Relaxed structures: MoRh7

One point defect at a time was put into MoRh7: Mo vacancy; Rh-on-Mo antisite; Rh vacancy (next to 2 Mo and 10 Rh). The perfect cell has 32 atoms. Its lattice was held, and the atoms relaxed.

MoRh7 (Fm-3m), relaxed in r2SCAN:
{"group": "Fm-3m", "cell": {"a": 7.629}, "sites": [["Mo", "4a", 0, 0, 0], ["Rh", "4b", 0, 0, 0.5], ["Rh", "24d", 0, 0.25, 0.25]]}

MoRh7 (Fm-3m), relaxed in PBEsol:
{"group": "Fm-3m", "cell": {"a": 7.59}, "sites": [["Mo", "4a", 0, 0, 0], ["Rh", "4b", 0, 0, 0.5], ["Rh", "24d", 0, 0.25, 0.25]]}

A neutral Mo vacancy in MoRh7 (Fm-3m), 32-atom cell, relaxed in r2SCAN:
{"group": "Pm-3m", "cell": {"a": 7.629}, "sites": [["Mo", "3c", 0, 0.5, 0.5], ["Rh", "1b", 0.5, 0.5, 0.5], ["Rh", "3d", 0, 0, 0.5], ["Rh", "12i", 0, 0.2515, 0.2515], ["Rh", "12j", 0.2506, 0.2506, 0.5]]}

A neutral Mo vacancy in MoRh7 (Fm-3m), 32-atom cell, relaxed in PBEsol:
{"group": "Pm-3m", "cell": {"a": 7.59}, "sites": [["Mo", "3c", 0, 0.5, 0.5], ["Rh", "1b", 0.5, 0.5, 0.5], ["Rh", "3d", 0, 0, 0.5], ["Rh", "12i", 0, 0.251, 0.251], ["Rh", "12j", 0.2505, 0.2505, 0.5]]}

A neutral Rh-on-Mo antisite in MoRh7 (Fm-3m), 32-atom cell, relaxed in r2SCAN:
{"group": "Pm-3m", "cell": {"a": 7.629}, "sites": [["Mo", "3c", 0, 0.5, 0.5], ["Rh", "1a", 0, 0, 0], ["Rh", "1b", 0.5, 0.5, 0.5], ["Rh", "3d", 0, 0, 0.5], ["Rh", "12i", 0, 0.2519, 0.2519], ["Rh", "12j", 0.2505, 0.2505, 0.5]]}

A neutral Rh-on-Mo antisite in MoRh7 (Fm-3m), 32-atom cell, relaxed in PBEsol:
{"group": "Pm-3m", "cell": {"a": 7.59}, "sites": [["Mo", "3c", 0, 0.5, 0.5], ["Rh", "1a", 0, 0, 0], ["Rh", "1b", 0.5, 0.5, 0.5], ["Rh", "3d", 0, 0, 0.5], ["Rh", "12i", 0, 0.2515, 0.2515], ["Rh", "12j", 0.2504, 0.2504, 0.5]]}

A neutral Rh vacancy (next to 2 Mo and 10 Rh) in MoRh7 (Fm-3m), 32-atom cell, relaxed in r2SCAN:
{"group": "Cmmm", "cell": {"a": 10.789, "b": 10.789, "c": 7.629}, "sites": [["Mo", "4h", 0.2472, 0, 0.5], ["Mo", "4i", 0, 0.2605, 0], ["Rh", "2a", 0, 0, 0], ["Rh", "2c", 0, 0.5, 0.5], ["Rh", "2d", 0, 0, 0.5], ["Rh", "4e", 0.25, 0.25, 0], ["Rh", "4f", 0.25, 0.25, 0.5], ["Rh", "4g", 0.2481, 0.5, 0], ["Rh", "4j", 0, 0.2506, 0.5], ["Rh", "16r", 0.1226, 0.3743, 0.2462], ["Rh", "16r", 0.1262, 0.1239, 0.2514]]}

A neutral Rh vacancy (next to 2 Mo and 10 Rh) in MoRh7 (Fm-3m), 32-atom cell, relaxed in PBEsol:
{"group": "Cmmm", "cell": {"a": 10.734, "b": 10.734, "c": 7.59}, "sites": [["Mo", "4h", 0.2481, 0, 0.5], ["Mo", "4i", 0, 0.2587, 0], ["Rh", "2a", 0, 0, 0], ["Rh", "2c", 0, 0.5, 0.5], ["Rh", "2d", 0, 0, 0.5], ["Rh", "4e", 0.25, 0.25, 0], ["Rh", "4f", 0.25, 0.25, 0.5], ["Rh", "4g", 0.2478, 0.5, 0], ["Rh", "4j", 0, 0.2504, 0.5], ["Rh", "16r", 0.1229, 0.3746, 0.247], ["Rh", "16r", 0.1259, 0.1241, 0.2509]]}
